Relaxed structures: Ag7Sn

One point defect at a time was put into Ag7Sn: Sn-on-Ag antisite (next to 10 Ag and 2 Sn); Sn vacancy; Ag interstitial. The perfect cell has 32 atoms. Its lattice was held, and the atoms relaxed.

Ag7Sn (Fm-3m), relaxed in r2SCAN+rVV10+SOC:
{"group": "Fm-3m", "cell": {"a": 8.257}, "sites": [["Ag", "4a", 0, 0, 0], ["Ag", "24d", 0, 0.25, 0.25], ["Sn", "4b", 0, 0, 0.5]]}

A neutral Sn-on-Ag antisite (next to 10 Ag and 2 Sn) in Ag7Sn (Fm-3m), 32-atom cell, relaxed in r2SCAN:
{"group": "Cmmm", "cell": {"a": 11.762, "b": 11.762, "c": 8.317}, "sites": [["Ag", "2a", 0, 0, 0], ["Ag", "2c", 0, 0.5, 0.5], ["Ag", "2d", 0, 0, 0.5], ["Ag", "4e", 0.25, 0.25, 0], ["Ag", "4f", 0.25, 0.25, 0.5], ["Ag", "4h", 0.2499, 0, 0.5], ["Ag", "4i", 0, 0.2478, 0], ["Ag", "16r", 0.1246, 0.1257, 0.2524], ["Ag", "16r", 0.1269, 0.3738, 0.2518], ["Sn", "2b", 0, 0.5, 0], ["Sn", "4g", 0.2381, 0, 0], ["Sn", "4j", 0, 0.2502, 0.5]]}

A neutral Sn-on-Ag antisite (next to 10 Ag and 2 Sn) in Ag7Sn (Fm-3m), 32-atom cell, relaxed in PBEsol:
{"group": "Cmmm", "cell": {"a": 11.622, "b": 11.622, "c": 8.218}, "sites": [["Ag", "2a", 0, 0, 0], ["Ag", "2c", 0, 0.5, 0.5], ["Ag", "2d", 0, 0, 0.5], ["Ag", "4e", 0.25, 0.25, 0], ["Ag", "4f", 0.25, 0.25, 0.5], ["Ag", "4h", 0.2499, 0, 0.5], ["Ag", "4i", 0, 0.2479, 0], ["Ag", "16r", 0.1245, 0.1258, 0.2525], ["Ag", "16r", 0.1268, 0.374, 0.2514], ["Sn", "2b", 0, 0.5, 0], ["Sn", "4g", 0.2381, 0, 0], ["Sn", "4j", 0, 0.2508, 0.5]]}

A neutral Sn-on-Ag antisite (next to 10 Ag and 2 Sn) in Ag7Sn (Fm-3m), 32-atom cell, relaxed in r2SCAN+rVV10+SOC:
{"group": "Cmmm", "cell": {"a": 11.676, "b": 11.676, "c": 8.257}, "sites": [["Ag", "2a", 0, 0, 0], ["Ag", "2c", 0, 0.5, 0.5], ["Ag", "2d", 0, 0, 0.5], ["Ag", "4e", 0.25, 0.25, 0], ["Ag", "4f", 0.25, 0.25, 0.5], ["Ag", "4h", 0.2499, 0, 0.5], ["Ag", "4i", 0, 0.2478, 0], ["Ag", "16r", 0.1246, 0.1257, 0.2523], ["Ag", "16r", 0.1267, 0.3739, 0.2516], ["Sn", "2b", 0, 0.5, 0], ["Sn", "4g", 0.2382, 0, 0], ["Sn", "4j", 0, 0.2502, 0.5]]}

A neutral Sn vacancy in Ag7Sn (Fm-3m), 32-atom cell, relaxed in r2SCAN:
{"group": "Pm-3m", "cell": {"a": 8.317}, "sites": [["Ag", "1a", 0, 0, 0], ["Ag", "3c", 0, 0.5, 0.5], ["Ag", "12i", 0, 0.2516, 0.2516], ["Ag", "12j", 0.2567, 0.2567, 0.5], ["Sn", "3d", 0, 0, 0.5]]}

A neutral Sn vacancy in Ag7Sn (Fm-3m), 32-atom cell, relaxed in PBEsol:
{"group": "Pm-3m", "cell": {"a": 8.218}, "sites": [["Ag", "1a", 0, 0, 0], ["Ag", "3c", 0, 0.5, 0.5], ["Ag", "12i", 0, 0.2515, 0.2515], ["Ag", "12j", 0.2562, 0.2562, 0.5], ["Sn", "3d", 0, 0, 0.5]]}

A neutral Sn vacancy in Ag7Sn (Fm-3m), 32-atom cell, relaxed in r2SCAN+rVV10+SOC:
{"group": "Pm-3m", "cell": {"a": 8.257}, "sites": [["Ag", "1a", 0, 0, 0], ["Ag", "3c", 0, 0.5, 0.5], ["Ag", "12i", 0, 0.2516, 0.2516], ["Ag", "12j", 0.2568, 0.2568, 0.5], ["Sn", "3d", 0, 0, 0.5]]}

A neutral Ag interstitial in Ag7Sn (Fm-3m), 32-atom cell, relaxed in r2SCAN:
{"group": "P4mm", "cell": {"a": 8.317, "c": 8.317}, "sites": [["Ag", "1a", 0, 0, 0.9965], ["Ag", "1b", 0.5, 0.5, 0.2359], ["Ag", "1b", 0.5, 0.5, 0.9332], ["Ag", "2c", 0, 0.5, 0.5164], ["Ag", "4d", 0.2535, 0.2535, 0.4953], ["Ag", "4d", 0.2564, 0.2564, 0.0074], ["Ag", "4e", 0, 0.2339, 0.2507], ["Ag", "4e", 0, 0.2433, 0.7526], ["Ag", "4f", 0.1926, 0.5, 0.2536], ["Ag", "4f", 0.2333, 0.5, 0.7469], ["Sn", "1a", 0, 0, 0.508], ["Sn", "1b", 0.5, 0.5, 0.5477], ["Sn", "2c", 0, 0.5, 0.9848]]}

A neutral Ag interstitial in Ag7Sn (Fm-3m), 32-atom cell, relaxed in PBEsol:
{"group": "P4mm", "cell": {"a": 8.218, "c": 8.218}, "sites": [["Ag", "1a", 0, 0, 0.9964], ["Ag", "1b", 0.5, 0.5, 0.235], ["Ag", "1b", 0.5, 0.5, 0.9325], ["Ag", "2c", 0, 0.5, 0.5168], ["Ag", "4d", 0.2537, 0.2537, 0.4953], ["Ag", "4d", 0.2569, 0.2569, 0.0075], ["Ag", "4e", 0, 0.2339, 0.2506], ["Ag", "4e", 0, 0.2433, 0.7527], ["Ag", "4f", 0.1926, 0.5, 0.254], ["Ag", "4f", 0.2332, 0.5, 0.7468], ["Sn", "1a", 0, 0, 0.5075], ["Sn", "1b", 0.5, 0.5, 0.5468], ["Sn", "2c", 0, 0.5, 0.9853]]}

A neutral Ag interstitial in Ag7Sn (Fm-3m), 32-atom cell, relaxed in r2SCAN+rVV10+SOC:
{"group": "P4mm", "cell": {"a": 8.257, "c": 8.257}, "sites": [["Ag", "1a", 0, 0, 0.9965], ["Ag", "1b", 0.5, 0.5, 0.2349], ["Ag", "1b", 0.5, 0.5, 0.9327], ["Ag", "2c", 0, 0.5, 0.5166], ["Ag", "4d", 0.2534, 0.2534, 0.4955], ["Ag", "4d", 0.2566, 0.2566, 0.0074], ["Ag", "4e", 0, 0.2341, 0.2505], ["Ag", "4e", 0, 0.2433, 0.7527], ["Ag", "4f", 0.193, 0.5, 0.254], ["Ag", "4f", 0.2334, 0.5, 0.7468], ["Sn", "1a", 0, 0, 0.5076], ["Sn", "1b", 0.5, 0.5, 0.5467], ["Sn", "2c", 0, 0.5, 0.9853]]}
